Relaxed structures: LiTaO3

In LiTaO3, every Li atom was replaced by H, Na or K. Each began in the structure of LiTaO3, and the atoms and the lattice relaxed within its symmetry.

LiTaO3 (R-3), relaxed in RPBE (SIESTA):
{"group": "R-3", "cell": {"a": 5.292, "c": 14.735}, "sites": [["Li", "6c", 0, 0, 0.3578], ["O", "18f", 0.0145, 0.6318, 0.4236], ["Ta", "6c", 0, 0, 0.148]]}

HTaO3 (R-3), unstable to distortion according to a learned potential, relaxed in PBE (VASP):
{"group": "R-3", "cell": {"a": 4.979, "c": 17.271}, "sites": [["H", "6c", 0, 0, 0.4353], ["O", "18f", 0.0109, 0.6519, 0.2281], ["Ta", "6c", 0, 0, 0.1859]]}

HTaO3 (R-3), unstable to distortion according to a learned potential, relaxed in RPBE (SIESTA):
{"group": "R-3", "cell": {"a": 4.994, "c": 16.098}, "sites": [["H", "6c", 0, 0, 0.431], ["O", "18f", 0.0104, 0.6529, 0.2331], ["Ta", "6c", 0, 0, 0.1883]]}

NaTaO3 (R-3), relaxed in RPBE (SIESTA):
{"group": "R-3", "cell": {"a": 5.423, "c": 16.271}, "sites": [["Na", "6c", 0, 0, 0.3594], ["O", "18f", 0.0094, 0.4006, 0.4299], ["Ta", "6c", 0, 0, 0.1523]]}

KTaO3 (R-3), relaxed in RPBE (SIESTA):
{"group": "R-3", "cell": {"a": 5.53, "c": 18.334}, "sites": [["K", "6c", 0, 0, 0.3633], ["O", "18f", 0.0054, 0.425, 0.4363], ["Ta", "6c", 0, 0, 0.1568]]}
